Relaxed structures: TiVRuSn

Films of TiVRuSn with (110) faces were cut to different thicknesses. Each has the bulk's composition, and bare surfaces. The in-plane lattice was held at the bulk's, and all atoms relaxed.

TiVRuSn (F-43m), spin-polarized, relaxed in r2SCAN+D3(BJ):
{"group": "F-43m", "cell": {"a": 6.303}, "sites": [["Ru", "4d", 0.25, 0.25, 0.75], ["Sn", "4b", 0, 0, 0.5], ["Ti", "4a", 0, 0, 0], ["V", "4c", 0.25, 0.25, 0.25]]}

The (110) surface of TiVRuSn (F-43m), 4.4 Å film, spin-polarized, relaxed in r2SCAN:
8
Lattice="6.3377 0 0 0 4.4814 0 0 0 15.2231" pbc="T T F"
Sn 0.066 2.241 6.208
V 4.776 0 6.53
Ti 3.167 2.241 6.641
Ru 1.498 0 6.804
Ru 4.667 2.241 8.419
Ti 6.336 0 8.582
V 1.607 2.241 8.693
Sn 3.234 0 9.016

The (110) surface of TiVRuSn (F-43m), 4.4 Å film, spin-polarized, relaxed in PBEsol:
8
Lattice="6.2879 0 0 0 4.4462 0 0 0 15.2231" pbc="T T F"
Sn 0.036 2.223 6.101
Ti 3.103 2.223 6.533
V 4.821 0 6.763
Ru 1.471 0 6.858
Ru 4.615 2.223 8.365
V 1.677 2.223 8.46
Ti 6.247 0 8.69
Sn 3.18 0 9.122

The (110) surface of TiVRuSn (F-43m), 4.4 Å film, spin-polarized, relaxed in r2SCAN+D3(BJ):
8
Lattice="6.303 0 0 0 4.4569 0 0 0 15.2231" pbc="T T F"
Sn 0.063 2.228 6.195
V 4.742 0 6.529
Ti 3.148 2.228 6.639
Ru 1.502 0 6.796
Ru 4.653 2.228 8.427
Ti 6.299 0 8.585
V 1.59 2.228 8.694
Sn 3.214 0 9.028

The (110) surface of TiVRuSn (F-43m), 6.7 Å film, spin-polarized, relaxed in r2SCAN:
12
Lattice="6.3377 0 0 0 4.4814 0 0 0 17.4462" pbc="T T F"
Sn 0.021 2.241 6.251
V 4.793 0 6.465
Ti 3.129 2.241 6.638
Ru 1.537 0 6.702
Ti 0.038 0 8.723
Sn 3.235 0 8.723
V 1.529 2.241 8.723
Ru 4.757 2.241 8.723
Ru 1.537 0 10.744
Ti 3.129 2.241 10.808
V 4.793 0 10.982
Sn 0.021 2.241 11.195

The (110) surface of TiVRuSn (F-43m), 6.7 Å film, spin-polarized, relaxed in PBEsol:
12
Lattice="6.2879 0 0 0 4.4462 0 0 0 17.4462" pbc="T T F"
Sn 0.032 2.223 6.236
V 4.786 0 6.506
Ru 1.511 0 6.727
Ti 3.094 2.223 6.67
Ti 0.007 0 8.723
Sn 3.21 0 8.723
V 1.495 2.223 8.723
Ru 4.74 2.223 8.723
Ru 1.511 0 10.719
Ti 3.094 2.223 10.776
V 4.786 0 10.941
Sn 0.032 2.223 11.211

The (110) surface of TiVRuSn (F-43m), 6.7 Å film, spin-polarized, relaxed in r2SCAN+D3(BJ):
12
Lattice="6.303 0 0 0 4.4569 0 0 0 17.4462" pbc="T T F"
Sn 0.02 2.228 6.244
V 4.763 0 6.464
Ti 3.111 2.228 6.635
Ru 1.533 0 6.697
Ti 0.035 0 8.723
Sn 3.218 0 8.723
V 1.516 2.228 8.723
Ru 4.741 2.228 8.723
Ru 1.533 0 10.749
Ti 3.111 2.228 10.811
V 4.763 0 10.982
Sn 0.02 2.228 11.203

The (110) surface of TiVRuSn (F-43m), 8.9 Å film, spin-polarized, relaxed in r2SCAN:
16
Lattice="6.3377 0 0 0 4.4814 0 0 0 19.6693" pbc="T T F"
Sn 0.014 2.241 6.224
V 4.784 0 6.473
Ti 3.135 2.241 6.611
Ru 1.517 0 6.726
Ti 0.026 0 8.708
V 1.566 2.241 8.653
Ru 4.762 2.241 8.662
Sn 3.209 0 8.763
Sn 0.04 2.241 10.907
Ru 1.593 0 11.007
V 4.735 0 11.017
Ti 3.195 2.241 10.962
Ru 4.685 2.241 12.943
Ti 6.304 0 13.058
V 1.615 2.241 13.196
Sn 3.183 0 13.445

The (110) surface of TiVRuSn (F-43m), 8.9 Å film, spin-polarized, relaxed in PBEsol:
16
Lattice="6.2879 0 0 0 4.4462 0 0 0 19.6693" pbc="T T F"
Sn 0.02 2.223 6.211
V 4.778 0 6.537
Ti 3.106 2.223 6.63
Ru 1.492 0 6.775
V 1.552 2.223 8.618
Ru 4.728 2.223 8.664
Ti 0 0 8.752
Sn 3.19 0 8.795
Sn 0.046 2.223 10.874
Ti 3.144 2.223 10.918
Ru 1.584 0 11.005
V 4.696 0 11.051
Ru 4.636 2.223 12.894
Ti 6.25 0 13.04
V 1.634 2.223 13.133
Sn 3.164 0 13.459

The (110) surface of TiVRuSn (F-43m), 8.9 Å film, spin-polarized, relaxed in r2SCAN+D3(BJ):
16
Lattice="6.303 0 0 0 4.4569 0 0 0 19.6693" pbc="T T F"
Sn 0.013 2.228 6.223
V 4.754 0 6.479
Ti 3.114 2.228 6.61
Ru 1.513 0 6.724
Ti 0.025 0 8.713
V 1.556 2.228 8.654
Ru 4.741 2.228 8.666
Sn 3.192 0 8.765
Sn 0.04 2.228 10.904
Ru 1.59 0 11.003
V 4.708 0 11.015
Ti 3.176 2.228 10.956
Ru 4.665 2.228 12.945
Ti 6.266 0 13.06
V 1.603 2.228 13.191
Sn 3.165 0 13.447

The (110) surface of TiVRuSn (F-43m), 11.1 Å film, spin-polarized, relaxed in r2SCAN:
20
Lattice="6.3377 0 0 0 4.4814 0 0 0 21.8924" pbc="T T F"
Sn 0.008 2.241 6.233
V 4.775 0 6.451
Ti 3.131 2.241 6.609
Ru 1.52 0 6.702
Ti 0.026 0 8.678
Sn 3.207 0 8.738
V 1.56 2.241 8.67
Ru 4.756 2.241 8.681
Ru 1.6 0 10.946
V 4.779 0 10.946
Sn 0.014 2.241 10.946
Ti 3.174 2.241 10.946
Ti 0.026 0 13.214
Sn 3.207 0 13.154
V 1.56 2.241 13.223
Ru 4.756 2.241 13.211
Ru 1.52 0 15.19
Ti 3.131 2.241 15.284
V 4.775 0 15.442
Sn 0.008 2.241 15.66

The (110) surface of TiVRuSn (F-43m), 11.1 Å film, spin-polarized, relaxed in PBEsol:
20
Lattice="6.2879 0 0 0 4.4462 0 0 0 21.8924" pbc="T T F"
Sn 0.016 2.223 6.236
V 4.771 0 6.505
Ru 1.492 0 6.745
Ti 3.101 2.223 6.651
Ti 0.007 0 8.716
V 1.54 2.223 8.667
Ru 4.725 2.223 8.7
Sn 3.182 0 8.759
Ru 1.585 0 10.946
V 4.742 0 10.946
Sn 0.02 2.223 10.946
Ti 3.143 2.223 10.946
Sn 3.182 0 13.134
Ti 0.007 0 13.176
V 1.54 2.223 13.226
Ru 4.725 2.223 13.192
Ru 1.492 0 15.148
Ti 3.101 2.223 15.242
V 4.771 0 15.387
Sn 0.016 2.223 15.656

The (110) surface of TiVRuSn (F-43m), 11.1 Å film, spin-polarized, relaxed in r2SCAN+D3(BJ):
20
Lattice="6.303 0 0 0 4.4569 0 0 0 21.8924" pbc="T T F"
Sn 0.007 2.228 6.236
V 4.745 0 6.461
Ti 3.111 2.228 6.613
Ru 1.517 0 6.705
Ti 0.024 0 8.687
Sn 3.189 0 8.746
V 1.55 2.228 8.677
Ru 4.736 2.228 8.69
Ru 1.592 0 10.946
V 4.754 0 10.946
Sn 0.015 2.228 10.946
Ti 3.158 2.228 10.946
Sn 3.189 0 13.147
Ti 0.024 0 13.205
V 1.55 2.228 13.216
Ru 4.736 2.228 13.202
Ru 1.517 0 15.187
Ti 3.111 2.228 15.28
V 4.745 0 15.432
Sn 0.007 2.228 15.656
